Relaxed structures: Li3PSe4

Superlattices of Li3PSe4 and Li3PS4 were built with (001) interfaces. Each has n planes of Se and then n of S, and n was varied. Indices refer to the conventional cell of the ordered crystal (I-42m). Each stands free: its atoms and lattice relaxed, so the two kinds of layer share one in-plane lattice. The two pure crystals are given unstrained, in the same structure.

Li3PSe2S2 (Fmm2), 1 + 1 superlattice, relaxed in PBE (VASP):
{"group": "Fmm2", "cell": {"a": 8.16, "b": 8.188, "c": 10.339}, "sites": [["Li", "4a", 0, 0, 0.5123], ["Li", "8b", 0.25, 0.25, 0.2398], ["P", "4a", 0, 0, 0.0057], ["S", "8d", 0.2074, 0, 0.1205], ["Se", "8c", 0, 0.2224, 0.8807]]}

Li3PSe2S2 (P-42m), 2 + 2 superlattice, relaxed in PBE (VASP):
{"group": "P-42m", "cell": {"a": 5.768, "c": 10.386}, "sites": [["Li", "1c", 0, 0, 0.5], ["Li", "1d", 0.5, 0.5, 0], ["Li", "4m", 0, 0.5, 0.2669], ["P", "1a", 0, 0, 0], ["P", "1b", 0.5, 0.5, 0.5], ["S", "4n", 0.2909, 0.2909, 0.3875], ["Se", "4n", 0.221, 0.221, 0.8732]]}
